Relaxed structures: CoFe

The outermost plane of Fe on both faces of a (110) film of CoFe was replaced by Al, Ti or Pt. The film has 8 atoms in its cell. They relaxed, at the in-plane lattice that an earlier step gave it.

A (110) film of CoFe, about 8 Å thick, spin-polarized, relaxed in PBE:
8
Lattice="2.8453 0 0 0 4.0238 0 0 0 19.0275" pbc="T T F"
Fe 0 2.012 6.474
Co 1.423 0 6.608
Fe 0 0 8.501
Co 1.423 2.012 8.497
Co 1.423 0 10.531
Fe 0 2.012 10.527
Co 1.423 2.012 12.42
Fe 0 0 12.554

A (110) film of CoFe, about 8 Å thick, with Al for the outermost Fe, spin-polarized, relaxed in PBE:
8
Lattice="2.8453 0 0 0 4.0238 0 0 0 19.0796" pbc="T T F"
Al 0 2.012 6.469
Co 1.423 0 6.617
Fe 0 0 8.51
Co 1.423 2.012 8.582
Co 1.423 0 10.498
Fe 0 2.012 10.569
Co 1.423 2.012 12.463
Al 0 0 12.611

A (110) film of CoFe, about 8 Å thick, with Ti for the outermost Fe, spin-polarized, relaxed in PBE:
8
Lattice="2.8453 0 0 0 4.0238 0 0 0 19.0796" pbc="T T F"
Ti 0 2.012 6.298
Co 1.423 0 6.666
Co 1.423 2.012 8.511
Fe 0 0 8.553
Fe 0 2.012 10.527
Co 1.423 0 10.568
Co 1.423 2.012 12.413
Ti 0 0 12.782

A (110) film of CoFe, about 8 Å thick, with Pt for the outermost Fe, spin-polarized, relaxed in PBE:
8
Lattice="2.8453 0 0 0 4.0238 0 0 0 19.0796" pbc="T T F"
Pt 0 2.012 6.435
Co 1.423 0 6.486
Fe 0 0 8.461
Co 1.423 2.012 8.623
Co 1.423 0 10.456
Fe 0 2.012 10.618
Pt 0 0 12.645
Co 1.423 2.012 12.593
